Relaxed structures: TiNi9Si2

One point defect at a time was put into TiNi9Si2: Ti vacancy; Ni vacancy (site 2 of 4). The perfect cell has 48 atoms. Its lattice was held, and the atoms relaxed.

TiNi9Si2 (P4/mmm), relaxed in r2SCAN:
{"group": "P4/mmm", "cell": {"a": 3.512, "c": 10.429}, "sites": [["Ni", "1c", 0.5, 0.5, 0], ["Ni", "2e", 0, 0.5, 0.5], ["Ni", "2h", 0.5, 0.5, 0.3376], ["Ni", "4i", 0, 0.5, 0.1739], ["Si", "2g", 0, 0, 0.336], ["Ti", "1a", 0, 0, 0]]}

TiNi9Si2 (P4/mmm), relaxed in PBEsol:
{"group": "P4/mmm", "cell": {"a": 3.504, "c": 10.421}, "sites": [["Ni", "1c", 0.5, 0.5, 0], ["Ni", "2e", 0, 0.5, 0.5], ["Ni", "2h", 0.5, 0.5, 0.3372], ["Ni", "4i", 0, 0.5, 0.1731], ["Si", "2g", 0, 0, 0.3358], ["Ti", "1a", 0, 0, 0]]}

A neutral Ti vacancy in TiNi9Si2 (P4/mmm), 48-atom cell, relaxed in r2SCAN:
{"group": "I4/mmm", "cell": {"a": 7.025, "c": 20.858}, "sites": [["Ni", "8h", 0.2422, 0.2422, 0], ["Ni", "16m", 0.2495, 0.2495, 0.3314], ["Ni", "16n", 0, 0.2472, 0.0866], ["Ni", "16n", 0, 0.2499, 0.4135], ["Ni", "16n", 0, 0.251, 0.2498], ["Si", "4e", 0, 0, 0.1681], ["Si", "4e", 0, 0, 0.3318], ["Si", "8g", 0, 0.5, 0.1656], ["Ti", "2b", 0, 0, 0.5], ["Ti", "4c", 0, 0.5, 0]]}

A neutral Ti vacancy in TiNi9Si2 (P4/mmm), 48-atom cell, relaxed in PBEsol:
{"group": "I4/mmm", "cell": {"a": 7.007, "c": 20.842}, "sites": [["Ni", "8h", 0.2422, 0.2422, 0], ["Ni", "16m", 0.2495, 0.2495, 0.3317], ["Ni", "16n", 0, 0.2472, 0.0862], ["Ni", "16n", 0, 0.2498, 0.4139], ["Ni", "16n", 0, 0.251, 0.2498], ["Si", "4e", 0, 0, 0.1679], ["Si", "4e", 0, 0, 0.3318], ["Si", "8g", 0, 0.5, 0.1655], ["Ti", "2b", 0, 0, 0.5], ["Ti", "4c", 0, 0.5, 0]]}

A neutral Ni vacancy (site 2 of 4) in TiNi9Si2 (P4/mmm), 48-atom cell, relaxed in r2SCAN:
{"group": "Immm", "cell": {"a": 7.025, "b": 7.025, "c": 20.858}, "sites": [["Ni", "2a", 0, 0, 0], ["Ni", "2c", 0, 0, 0.5], ["Ni", "2d", 0, 0.5, 0], ["Ni", "4i", 0, 0, 0.1625], ["Ni", "4i", 0, 0, 0.3383], ["Ni", "4j", 0, 0.5, 0.1629], ["Ni", "4j", 0, 0.5, 0.3369], ["Ni", "8l", 0, 0.2499, 0.25], ["Ni", "8l", 0, 0.2508, 0.0811], ["Ni", "8l", 0, 0.2605, 0.4208], ["Ni", "8n", 0.2496, 0.2542, 0.5], ["Ni", "16o", 0.2493, 0.25, 0.3375], ["Si", "8m", 0.2491, 0, 0.4186], ["Si", "8m", 0.2491, 0.5, 0.4187], ["Ti", "8m", 0.2495, 0, 0.2503]]}

A neutral Ni vacancy (site 2 of 4) in TiNi9Si2 (P4/mmm), 48-atom cell, relaxed in PBEsol:
{"group": "Immm", "cell": {"a": 7.007, "b": 7.007, "c": 20.842}, "sites": [["Ni", "2a", 0, 0, 0], ["Ni", "2c", 0, 0, 0.5], ["Ni", "2d", 0, 0.5, 0], ["Ni", "4i", 0, 0, 0.1629], ["Ni", "4i", 0, 0, 0.3379], ["Ni", "4j", 0, 0.5, 0.1633], ["Ni", "4j", 0, 0.5, 0.3365], ["Ni", "8l", 0, 0.2498, 0.25], ["Ni", "8l", 0, 0.2507, 0.0813], ["Ni", "8l", 0, 0.26, 0.4206], ["Ni", "8n", 0.2495, 0.2539, 0.5], ["Ni", "16o", 0.2494, 0.2501, 0.3371], ["Si", "8m", 0.2487, 0.5, 0.4188], ["Si", "8m", 0.2492, 0, 0.4184], ["Ti", "8m", 0.2495, 0, 0.2502]]}
